Relaxed structures: IrSbTe

Films of IrSbTe were cut with (010) or (100) faces. Each has the bulk's composition, and bare surfaces. The in-plane lattice was held at the bulk's, and all atoms relaxed.

The (010) surface of IrSbTe (Pca21), 12.8 Å film, relaxed in PBEsol (VASP):
24
Lattice="6.3992 0 0 0 6.4022 0 0 0 24.2139" pbc="T T F"
Te 5.45 4.053 6.509
Te 2.25 5.551 6.509
Ir 3.156 3.261 7.467
Ir 6.355 6.342 7.467
Sb 3.972 0.837 8.065
Sb 0.772 2.364 8.065
Sb 4.106 4.053 9.687
Sb 0.906 5.55 9.687
Ir 3.234 0 10.485
Ir 0.035 3.202 10.485
Te 5.651 0.791 11.285
Te 2.451 2.41 11.285
Te 5.651 3.992 12.929
Te 2.451 5.611 12.929
Ir 0.035 0 13.729
Ir 3.234 3.201 13.729
Sb 4.106 0.852 14.527
Sb 0.906 2.349 14.527
Sb 3.972 4.038 16.149
Sb 0.772 5.565 16.149
Ir 3.156 0.06 16.747
Ir 6.355 3.141 16.747
Te 5.45 0.851 17.705
Te 2.25 2.35 17.705

The (100) surface of IrSbTe (Pca21), 12.8 Å film, relaxed in PBEsol (VASP):
24
Lattice="6.4083 0 0 0 6.3992 0 0 0 24.2832" pbc="T T F"
Sb 3.8 4.125 6.573
Te 0.673 5.521 6.551
Ir 1.571 3.229 7.516
Ir 4.793 6.313 7.531
Te 5.561 2.385 8.039
Sb 2.396 0.811 8.112
Sb 2.536 4.038 9.717
Te 5.68 5.581 9.781
Ir 4.861 3.168 10.535
Ir 1.666 6.377 10.53
Te 0.877 2.386 11.316
Sb 4.034 0.806 11.373
Sb 4.034 4.005 12.91
Te 0.877 5.585 12.967
Ir 4.861 6.368 13.748
Ir 1.666 3.177 13.753
Te 5.68 2.381 14.502
Sb 2.536 0.839 14.566
Sb 2.396 4.01 16.172
Te 5.561 5.584 16.244
Ir 1.571 0.029 16.767
Ir 4.793 3.114 16.752
Sb 3.8 0.925 17.71
Te 0.673 2.321 17.732
